Relaxed structures: NiAl

In NiAl, one Al atom in 16 was replaced by Zn, Sn or Hg. All runs used one cell of 32 atoms, in which the atoms and the lattice relaxed.

Zn substituting for Al in NiAl (R-3m), 1 in 16, relaxed in PBEsol (VASP):
{"group": "R-3m", "cell": {"a": 10.782, "c": 11.598}, "sites": [["Al", "9e", 0, 0.5, 0], ["Al", "18f", 0, 0.248, 0], ["Al", "18h", 0.0837, 0.1673, 0.6661], ["Ni", "3b", 0, 0, 0.5], ["Ni", "9d", 0, 0.5, 0.5], ["Ni", "18g", 0, 0.2506, 0.5], ["Ni", "18h", 0.0836, 0.1672, 0.1687], ["Zn", "3a", 0, 0, 0]]}

Sn substituting for Al in NiAl (R-3m), 1 in 16, relaxed in PBEsol (VASP):
{"group": "R-3m", "cell": {"a": 10.895, "c": 11.615}, "sites": [["Al", "9e", 0, 0.5, 0], ["Al", "18f", 0, 0.2556, 0], ["Al", "18h", 0.083, 0.1659, 0.6668], ["Ni", "3b", 0, 0, 0.5], ["Ni", "9d", 0, 0.5, 0.5], ["Ni", "18g", 0, 0.2481, 0.5], ["Ni", "18h", 0.0868, 0.1737, 0.1691], ["Sn", "3a", 0, 0, 0]]}

Hg substituting for Al in NiAl (R-3m), 1 in 16, relaxed in PBEsol (VASP):
{"group": "R-3m", "cell": {"a": 10.862, "c": 11.654}, "sites": [["Al", "9e", 0, 0.5, 0], ["Al", "18f", 0, 0.2525, 0], ["Al", "18h", 0.0833, 0.1666, 0.6661], ["Hg", "3a", 0, 0, 0], ["Ni", "3b", 0, 0, 0.5], ["Ni", "9d", 0, 0.5, 0.5], ["Ni", "18g", 0, 0.2488, 0.5], ["Ni", "18h", 0.0878, 0.1755, 0.1723]]}
